Relaxed structures: W2Mo2SeTe7

Biaxial strain was applied to W2Mo2SeTe7 in the (001) plane. Positive strain is tensile. Indices refer to the conventional cell of the ordered crystal (Pm). The atoms and the rest of the lattice relaxed, so that the only stress is the imposed one.

W2Mo2SeTe7 (Pm), -2% biaxial strain in the (001) plane, relaxed in PBE+D3(BJ):
{"group": "Pm", "cell": {"a": 6.15, "b": 3.378, "c": 13.8, "beta": 95.15}, "sites": [["Mo", "1a", 0.3042, 0, 0.5043], ["Mo", "1b", 0.1977, 0.5, 0.0142], ["Se", "1a", 0.1177, 0, 0.1421], ["Te", "1a", 0.4242, 0, 0.8969], ["Te", "1a", 0.5314, 0, 0.3443], ["Te", "1a", 0.9357, 0, 0.6065], ["Te", "1b", 0.0309, 0.5, 0.3861], ["Te", "1b", 0.435, 0.5, 0.6507], ["Te", "1b", 0.6127, 0.5, 0.1157], ["Te", "1b", 0.9122, 0.5, 0.8516], ["W", "1a", 0.8359, 0, 0.9974], ["W", "1b", 0.6624, 0.5, 0.4902]]}

W2Mo2SeTe7 (Pm), -1% biaxial strain in the (001) plane, relaxed in PBE+D3(BJ):
{"group": "Pm", "cell": {"a": 6.212, "b": 3.412, "c": 13.639, "beta": 95.42}, "sites": [["Mo", "1a", 0.3051, 0, 0.5043], ["Mo", "1b", 0.1968, 0.5, 0.0147], ["Se", "1a", 0.1175, 0, 0.1431], ["Te", "1a", 0.4224, 0, 0.8975], ["Te", "1a", 0.5318, 0, 0.3433], ["Te", "1a", 0.9365, 0, 0.6059], ["Te", "1b", 0.0311, 0.5, 0.3863], ["Te", "1b", 0.4361, 0.5, 0.6514], ["Te", "1b", 0.6134, 0.5, 0.1154], ["Te", "1b", 0.9109, 0.5, 0.8508], ["W", "1a", 0.8358, 0, 0.9973], ["W", "1b", 0.6626, 0.5, 0.49]]}

W2Mo2SeTe7 (Pm), +1% biaxial strain in the (001) plane, relaxed in PBE+D3(BJ):
{"group": "Pm", "cell": {"a": 6.338, "b": 3.481, "c": 13.258, "beta": 95.77}, "sites": [["Mo", "1a", 0.3062, 0, 0.5043], ["Mo", "1b", 0.195, 0.5, 0.0148], ["Se", "1a", 0.117, 0, 0.1452], ["Te", "1a", 0.4207, 0, 0.898], ["Te", "1a", 0.534, 0, 0.3417], ["Te", "1a", 0.9369, 0, 0.6052], ["Te", "1b", 0.0322, 0.5, 0.3868], ["Te", "1b", 0.4366, 0.5, 0.654], ["Te", "1b", 0.6136, 0.5, 0.1144], ["Te", "1b", 0.9087, 0.5, 0.848], ["W", "1a", 0.8359, 0, 0.9969], ["W", "1b", 0.6631, 0.5, 0.4908]]}

W2Mo2SeTe7 (Pm), +2% biaxial strain in the (001) plane, relaxed in PBE+D3(BJ):
{"group": "Pm", "cell": {"a": 6.4, "b": 3.516, "c": 13.125, "beta": 95.94}, "sites": [["Mo", "1a", 0.3061, 0, 0.5046], ["Mo", "1b", 0.1947, 0.5, 0.0144], ["Se", "1a", 0.1175, 0, 0.1453], ["Te", "1a", 0.4203, 0, 0.8982], ["Te", "1a", 0.5344, 0, 0.3417], ["Te", "1a", 0.9368, 0, 0.6051], ["Te", "1b", 0.0323, 0.5, 0.3872], ["Te", "1b", 0.4366, 0.5, 0.6548], ["Te", "1b", 0.6142, 0.5, 0.1138], ["Te", "1b", 0.9077, 0.5, 0.8471], ["W", "1a", 0.8361, 0, 0.9965], ["W", "1b", 0.6633, 0.5, 0.4913]]}

W2Mo2SeTe7 (Pm), +2% biaxial strain in the (001) plane, other dimensions held, relaxed in PBE+D3(BJ):
{"group": "Pm", "cell": {"a": 6.401, "b": 3.516, "c": 13.436, "beta": 95.8}, "sites": [["Mo", "1a", 0.3068, 0, 0.5043], ["Mo", "1b", 0.1943, 0.5, 0.0144], ["Se", "1a", 0.1176, 0, 0.1425], ["Te", "1a", 0.4207, 0, 0.8998], ["Te", "1a", 0.5346, 0, 0.3442], ["Te", "1a", 0.936, 0, 0.6033], ["Te", "1b", 0.0332, 0.5, 0.3892], ["Te", "1b", 0.4367, 0.5, 0.6513], ["Te", "1b", 0.6134, 0.5, 0.1125], ["Te", "1b", 0.9075, 0.5, 0.8507], ["W", "1a", 0.8361, 0, 0.9971], ["W", "1b", 0.663, 0.5, 0.4907]]}
